Sr4NBiO (I4mm)

This crystal was built from Sr4PBiO (I4mm) by replacing P by N.

How was it computed?
Structure relaxed by r2SCAN in our DFT code. Also run on that structure: the hybrid HSE06 (VASP). Relaxed separately: PBEsol (our DFT code).

Computing times, on virtual CPUs of a shared AMD EPYC server
Method | k-points | One run
r2SCAN (our DFT code) | 6×6×6 | 64 s on 1 CPU
PBEsol (our DFT code) | 6×6×6 | 34 s on 1 CPU
r2SCAN+D3(BJ) (our DFT code) | 6×6×6 | 35 s on 1 CPU
r2SCAN-L (VASP) | 6×6×6 | not given
HSE06 (VASP) | 3×3×3 | not given
DD-r2SCANH (VASP) | 3×3×3 | not given
One run is the wall time to compute the 7-atom cell from scratch, at fixed geometry with those k-points, plus any analysis of its bands, orbitals and charges, which differs between methods. One run of DD-r2SCANH (VASP) leaves out the run for its permittivity.

A machine-learned potential finds that this structure, once disturbed, distorts and gains at least 103 meV per atom. Spin-orbit coupling is left out of the properties listed below, though the crystal holds Bi.

Where are the atoms?
data_Sr4NBiO
_symmetry_space_group_name_H-M 'I4mm'
_symmetry_Int_Tables_number 107
_cell_length_a 4.808
_cell_length_b 4.808
_cell_length_c 16.473
_cell_angle_alpha 90
_cell_angle_beta 90
_cell_angle_gamma 90
loop_
_atom_site_label
_atom_site_fract_x
_atom_site_fract_y
_atom_site_fract_z
O1 0 0 0.8652
N1 0 0 0.4599
Sr1 0 0 0.0051
Sr2 0 0 0.6193
Sr3 0 0.5 0.3508
Bi1 0 0 0.1969

What does the calculation predict?
Property | r2SCAN | HSE06 | PBEsol
Band gap (eV) | 0.77 | 0.90 | 0.29
Formation energy (eV/atom) | −1.295 | n/a | −1.166
Volume per atom (Å³) | 27.20 | n/a | 26.48
Harmonic-mean electron mass (m_e) | 0.141 | n/a | n/a
Harmonic-mean hole mass (m_e) | 0.37 | n/a | n/a
Highest TO phonon at Γ (cm⁻¹) | 379 | n/a | 376

In r2SCAN the gap is indirect; the valence edge is mainly Bi p and N p; the conduction edge is mainly Sr s. The hybrid DD-r2SCANH in the program VASP disagrees on the band gap, giving 1.29 eV.

What is known of its stability?
At 0 K, r2SCAN finds it unstable, with imaginary vibration at the zone centre (down to 125i cm⁻¹).